ZrTaB4 (Immm)

ZrTaB4 was modelled from ZrTiB4 (Immm) by replacing Ti by Ta.

Method
The geometry is from r2SCAN (our DFT code, 500 eV cutoff) under symmetry constraints. Values from PBEsol (our DFT code) follow a separate relaxation.

Computing times, on virtual CPUs of a shared AMD EPYC server
Method | k-points | One run
r2SCAN (our DFT code) | 12×12×12 | 64 s on 1 CPU
PBEsol (our DFT code) | 12×12×12 | 42 s on 1 CPU
MS2 (GPAW) | 12×12×12 | not given
MS-B86bl (VASP) | 12×12×12 | not given
HSE06 (our DFT code) | 10×10×10 | 44 s on 4 CPUs
RPA@r2SCAN (VASP) | n/a | not given
One run is the wall time to compute the 6-atom cell from scratch, at fixed geometry with those k-points, plus any analysis of its bands, orbitals and charges, which differs between methods. The RPA's time for a cell covers about twenty starts of its program, on the primitive cell and several k-meshes, which count as one run.

The plasma energy is the unscreened one, from the bands' slopes on the Fermi surface, which was sampled on a fine grid of its own, and not on the k-mesh. It is not the plasmon's energy, which is shifted by transitions between bands. Among metals that have been measured, Drude fits to optical data mostly come within 10% of such values for simple and noble metals. They are up to about 40% lower for transition metals and their compounds, and lower still for strongly correlated ones. The mean over directions is a root mean square. Spin-orbit coupling can matter with Ta: in tests on metals with 5d elements, it lowered the plasma energy by 5% typically and 17% at most. The resistivity is only the part that phonons cause in a perfect, ordered crystal, by the Boltzmann equation with harmonic phonons and no thermal expansion. In tests, half of 74 compounds measured 1.1 to 2 times r2SCAN's value, or 1.2 to 2.1 times PBEsol's, in part from their defects. A quarter measured more, carbides often several times as much, and a few about a third less than was computed. Spin-orbit coupling is left out, and can matter with Ta: in tests with Ta, W, Re, Ir and Pt, leaving it out put the resistivity 4 to 36% low. The mean over directions is the inverse of the mean conductivity, and is near a polycrystal's value.

Structure
data_ZrTaB4
_symmetry_space_group_name_H-M 'Immm'
_symmetry_Int_Tables_number 71
_cell_length_a 3.13
_cell_length_b 5.409
_cell_length_c 6.834
_cell_angle_alpha 90
_cell_angle_beta 90
_cell_angle_gamma 90
loop_
_atom_site_label
_atom_site_fract_x
_atom_site_fract_y
_atom_site_fract_z
B1 0 0.3337 0.2491
Ta1 0 0 0.5
Zr1 0 0 0

Properties
Property | Method and value
Formation energy (eV/atom) | r2SCAN gives −0.878, PBEsol gives −0.909
Volume per atom (Å³) | r2SCAN gives 9.64, PBEsol gives 9.50
Resistivity from phonons at 300 K (mean over directions), in μΩ cm | r2SCAN gives 7.23, PBEsol gives 6.22
Drude plasma energy (mean over directions), in eV | r2SCAN gives 7.26, PBEsol gives 7.18

It has no band gap in r2SCAN, and the states at the Fermi level are mainly Ta d and Zr d. It has none in HSE06 either.

Experiment
A sample of this composition has been made, with a cell that fits P6/mmm (quoted by Post et al., 1954).

Stability
At 0 K, r2SCAN finds no imaginary vibration in a supercell of 750 atoms. The RPA's numerical error is about 5 meV per atom in a crystal with a clear gap and 15 in one without, or at times three times that, so it doesn't resolve smaller differences. In RPA@r2SCAN (VASP), at the r2SCAN geometry, this crystal's formation energy from the elements is −0.875 eV/atom.